Monoclinic HgP2 from first principles

HgP2 was built from HgN2 (C2/m) by replacing N by P.

Method
The geometry is from PBEsol (our DFT code, 420 eV cutoff) under symmetry constraints. Single-point runs followed with MGGAC (VASP). Values from the hybrid HISS (our DFT code) and rev-vdW-DF2 (VASP) follow a separate relaxation.

Computing times, on virtual CPUs of a shared AMD EPYC server
Method | k-points | One run
PBEsol (our DFT code) | 14×14×5 | 29 s on 1 CPU
rev-vdW-DF2 (VASP) | 14×14×5 | not given
r2SCAN (Quantum ESPRESSO) | 14×14×5 | not given
MGGAC (VASP) | 14×14×5 | not given
HSE06 (VASP) | 8×8×3 | not given
HISS (our DFT code) | 13×13×5 | 41 s on 4 CPUs
One run is the wall time to compute the 3-atom cell from scratch, at fixed geometry with those k-points, plus any analysis of its bands, orbitals and charges, which differs between methods.

The cell's proportions changed by 73% as it relaxed. A machine-learned potential finds that this structure, once disturbed, distorts and gains at least 209 meV per atom. The relaxed crystal lies within 0.1 Å of the higher symmetry Fmmm. In a test of crystals so near a higher symmetry, about one in twenty had stopped over 1 meV per atom short of its minimum. PBEsol: This metal's phonons change too much with the k-mesh or smearing to give. The formation energy's elemental references include orthorhombic P. The Fermi velocity is from interpolated bands, which at times puts it 10 to 20% too low. HISS tends to make a metal's bands too wide and its moments too large, so a GGA is often nearer to measurement. MGGAC is a meta-GGA whose exchange comes from a model hole and depends on the kinetic energy density alone. HISS is a doubly range-separated hybrid on PBE, with exact exchange only at middle range. The density of states is a broadened average over interpolated bands, and can be 20% or more from the value at the Fermi level itself.

Structure
The crystal is monoclinic (C2/m). Its primitive cell in POSCAR format:
HgP2
1.0
1.5513 -2.5453 0.1793
1.5513 2.5453 0.1793
0.705 0 7.7854
P Hg
2 1
Direct
0.1987 0.1987 0.6005
0.8013 0.8013 0.3995
0 0 0

Properties
Property | Method and value
Formation energy (eV/atom) | PBEsol gives 0.320, rev-vdW-DF2 gives 0.341
Volume per atom (Å³) | PBEsol gives 20.28, HISS gives 22.32, rev-vdW-DF2 gives 22.35
Density of states at E_F (states/eV per atom) | PBEsol gives 0.37, MGGAC gives 0.32, HISS gives 0.26, rev-vdW-DF2 gives 0.36
Mean Fermi velocity (10⁵ m/s) | PBEsol gives 7.6, MGGAC gives 8.8, HISS gives 11.1, rev-vdW-DF2 gives 7.5

It has no band gap in PBEsol, and the states at the Fermi level are mainly P p. It has none in HISS either. The machine-learned potential PET-OMat-S has no result, as it relaxes the crystal to another structure.

Stability
At 0 K, PBEsol finds it unstable, with imaginary vibration at the zone centre (down to 206i cm⁻¹). In PBEsol it is unstable against its elements.